Computed properties of Ta5NbC2N (P1)

Ta5NbC2N was derived from Ta5NbN3 (Cm; itself made from Ta2N by substitution) by replacing 66.7% of the N by C in an ordered pattern.

Method
The DFT code relaxed the cell in PBE, with the DFT code's soft PAW datasets, plane waves to 420 eV, Gaussian smearing of 0.1 eV. A copy was also relaxed with the machine-learned potential MACE-MPA-0.

Computing times, on virtual CPUs of a shared Intel Xeon (Granite Rapids) server
Method | k-points | Work | Runs | Total CPU time
PBE | 7×7×6 | 4 cells of 9 atoms, relaxed | 23 | 24 min
r2SCAN | 7×7×6 | 4 cells of 9 atoms, relaxed | 18 | 32 min
MACE-MPA-0 | n/a | 4 cells of 9 atoms, relaxed, some with phonons and elastic constants | 342 | 7.3 min
This crystal was computed as one of a series. A total includes any relaxation, mostly from another method's geometry, and further runs for band edges, spin states, other properties or references, whose cells and meshes can differ.

The density of states is a broadened average over interpolated bands, and can be 20% or more from the value at the Fermi level itself. The formation energy's elemental references include diamond-cubic C.

Properties
Property | Method and value
Formation energy (eV/atom) | PBE gives −0.722, MACE-MPA-0 gives −0.672
Volume per atom (Å³) | PBE gives 13.79, MACE-MPA-0 gives 13.87
Bulk modulus (GPa) | MACE-MPA-0 gives 277
Density of states within 0.4 eV of E_F (states/eV per atom) | PBE gives 0.35

It has no band gap in PBE, and the states at the Fermi level are mainly Ta d.

Stability
At 0 K, MACE-MPA-0 finds no imaginary vibration in a supercell of 72 atoms. Its PBE energy of mixing from Ta5NbN3 and Ta5NbC3 in the Cm structure is −14 meV/atom.

Structure
The crystal is triclinic (P1). Its primitive cell in JSON:
{"lattice_angstrom": [[-5.384, 0.0013, 0.0024], [2.6989, 4.6611, -0.0002], [0.0048, -0.0055, -4.9448]], "species": ["C", "C", "N", "Nb", "Ta", "Ta", "Ta", "Ta", "Ta"], "fractional": [[0.3326, 0.6676, 0.4996], [0.9988, 0.9987, 0.0003], [0.6683, 0.3328, 0.4988], [0.3369, 0.3361, 0.7516], [0.3368, 0.0013, 0.2478], [0.9996, 0.336, 0.2471], [0.6641, 0.6636, 0.2504], [0.664, 0.0011, 0.7521], [0.9987, 0.6628, 0.7522]]}